CaCH2Se3Cl (C2/m)

This crystal was derived from CaCH2O3Cl (C2/m) by replacing O by Se.

How was it computed?
Structure relaxed by PBEsol in the program VASP. Relaxed separately: the machine-learned potential SevenNet-0.

Computing times, on virtual CPUs of a shared server
Method | k-points | One run
PBEsol (VASP) | 5×5×5 | 3.2 min on 8 CPUs
r2SCAN (VASP) | 5×5×5 | 9.6 min on 8 CPUs
SevenNet-0 | n/a | under 1 s on 1 CPU
One run is the wall time to compute the 16-atom cell from scratch, at fixed geometry with those k-points, plus any analysis of its bands, orbitals and charges, which differs between methods.

The cell's proportions changed by 27% as it relaxed. A machine-learned potential finds that this structure, once disturbed, distorts and gains at least 18 meV per atom. The density of states is a broadened average over interpolated bands, and can be 20% or more from the value at the Fermi level itself. The formation energy's elemental references include diamond-cubic C.

Where are the atoms?
The crystal is monoclinic (C2/m). Its primitive cell in fractional coordinates:
a, b, c = 7.302, 7.302, 9.071 Å; α, β, γ = 124.15°, 124.15°, 79.91°
H 0.5706 0.1587 0.9071
H 0.8413 0.4294 0.0929
H 0.4294 0.8413 0.0929
H 0.1587 0.5706 0.9071
C 0.4229 0.5771 0.5
C 0.5771 0.4229 0.5
Se 0.2459 0.5986 0.5954
Se 0.4014 0.7541 0.4046
Se 0.7541 0.4014 0.4046
Se 0.5986 0.2459 0.5954
Se 0.8196 0.1804 0
Se 0.1804 0.8196 0
Cl 0.7814 0.7814 0.2053
Cl 0.2186 0.2186 0.7947
Ca 0.118 0.118 0.4187
Ca 0.882 0.882 0.5813

What does the calculation predict?
Formation energy (eV/atom): PBEsol gives −0.459, SevenNet-0 gives −0.530
Volume per atom (Å³): PBEsol gives 20.26, SevenNet-0 gives 21.12
Density of states within 0.4 eV of E_F (states/eV per atom): PBEsol gives 0.21

It has no band gap in PBEsol, and the states at the Fermi level are mainly Se p.

What is known of its stability?
At 0 K, SevenNet-0 finds a vibration that is very soft or unstable.